Ga2BC2 (I4/mmm)

The starting structure is that of Sc2BC2 (I4/mmm), with Sc replaced by Ga.

Our DFT code relaxed the cell in PBEsol, with our DFT code's soft PAW datasets, plane waves to 420 eV, Gaussian smearing of 0.1 eV. A copy was also relaxed with the machine-learned potential MACE-MPA-0.

Computing times, on virtual CPUs of a shared Intel Xeon (Granite Rapids) server
Method | k-points | One run
PBEsol (our DFT code) | 11×11×11 | 22 s on 1 CPU
r2SCAN (GPAW) | 11×11×11 | not given
MACE-MPA-0 | n/a | under 1 s on 1 CPU
One run is the wall time to compute the 5-atom cell from scratch, at fixed geometry with those k-points, plus any analysis of its bands, orbitals and charges, which differs between methods.

A machine-learned potential finds that this structure, once disturbed, distorts and gains at least 111 meV per atom. The density of states is a broadened average over interpolated bands, and can be 20% or more from the value at the Fermi level itself. The formation energy's elemental references include diamond-cubic C.

The crystal is tetragonal (I4/mmm). Its primitive cell in POSCAR format:
Ga2BC2
1.0
0 -3.2641 0
-3.2641 0 0
1.6321 -1.6321 -5.0671
B C Ga
1 2 2
Direct
0 0 0
0.8582 0.1418 0.2836
0.1418 0.8582 0.7164
0.6538 0.3462 0.6924
0.3462 0.6538 0.3076

Method | Formation energy (eV/atom) | Volume per atom (Å³) | Density of states at E_F (states/eV per atom) | Highest phonon at Γ (cm⁻¹)
PBEsol | 0.702 | 10.80 | 0.15 | 1528
MACE-MPA-0 | 0.576 | 11.24 | n/a | 1403

It has no band gap in PBEsol, and the states at the Fermi level are mainly Ga s, Ga p and C p.

At 0 K, PBEsol finds it unstable, with imaginary vibration at the zone centre (down to 123i cm⁻¹). In PBEsol it is unstable against its elements.